Trigonal MgLa2FeSe3S3 from first principles

MgLa2FeSe3S3 was built from MgLa2FeO6 (R-3) by replacing O by S, then replacing 50% of the S by Se in an ordered pattern.

How was it computed?
The geometry is from PBEsol (VASP, 450 eV cutoff) under symmetry constraints. Single-point runs followed with the hybrid HSE06 (VASP). Values from the machine-learned potential MACE-MPA-0 follow a separate relaxation.

Computing times, on virtual CPUs of a shared AMD EPYC server
Method | k-points | One run
PBEsol (VASP) | 6×6×6 | not given
rMS-RPBEl (VASP) | 6×6×6 | not given
HSE06 (VASP) | 3×3×3 | not given
MACE-MPA-0 | n/a | under 1 s on 1 CPU
PBEsol+DMFT (w2dynamics) | 6×6×6 | 11 min on 8 CPUs
One run is the wall time to compute the 10-atom cell from scratch, at fixed geometry with those k-points, plus any analysis of its bands, orbitals and charges, which differs between methods. DMFT's k-points and times are for primitive cells, which can have fewer atoms, and one run covers its bands and all the iterations of its loop.

The formation energy's elemental references include the S8 molecule. The density of states is a broadened average over interpolated bands, and can be 20% or more from the value at the Fermi level itself. The spins were started parallel, and another order may lie lower.

Where are the atoms?
The crystal is trigonal (R3). Its primitive cell in extended XYZ format, in Å:
10
Lattice="3.5094 2.0261 4.9556 -3.5094 2.0261 4.9556 0 -4.0523 4.9556" pbc="T T T"
Se -1.371 -1.469 8.64
Se 1.957 -0.453 8.64
Se -0.587 1.922 8.64
S 1.274 1.479 6.156
S -1.918 0.364 6.156
S 0.644 -1.843 6.156
Mg 0 0 0.172
Fe 0 0 7.307
La 0 0 3.895
La 0 0 11.138

What does the calculation predict?
Property | Method and value
Formation energy (eV/atom) | PBEsol gives −1.302, MACE-MPA-0 gives −1.277
Spin moment per atom (μB) | PBEsol gives 0.17, HSE06 gives 0.06
Volume per atom (Å³) | PBEsol gives 21.14, MACE-MPA-0 gives 22.41
Bulk modulus (GPa) | MACE-MPA-0 gives 54
Density of states within 0.4 eV of E_F (states/eV per atom) | PBEsol gives 0.50

It has no band gap in PBEsol, and the states at the Fermi level are mainly Fe d. Dynamical mean-field theory (PBEsol+DMFT in w2dynamics; U = 6.6 eV and J = 0.82 eV on Fe d; a static U of 3 eV on S p and 3 eV on Se p; no 4f states) describes the paramagnet at 600 K. Such results depend on U and J, and some true Mott insulators stay metals. The paramagnet is a metal whose quasiparticles are damped, so its mass enhancement is rough. It has a mass enhancement of 3.0 and unscreened d moments of up to 1.6 μB.

What is known of its stability?
At 0 K, MACE-MPA-0 finds no imaginary vibration in a supercell of 80 atoms. Its PBEsol energy of mixing from MgLa2FeS6 and MgLa2FeSe6 in the R-3 structure is +9 meV/atom.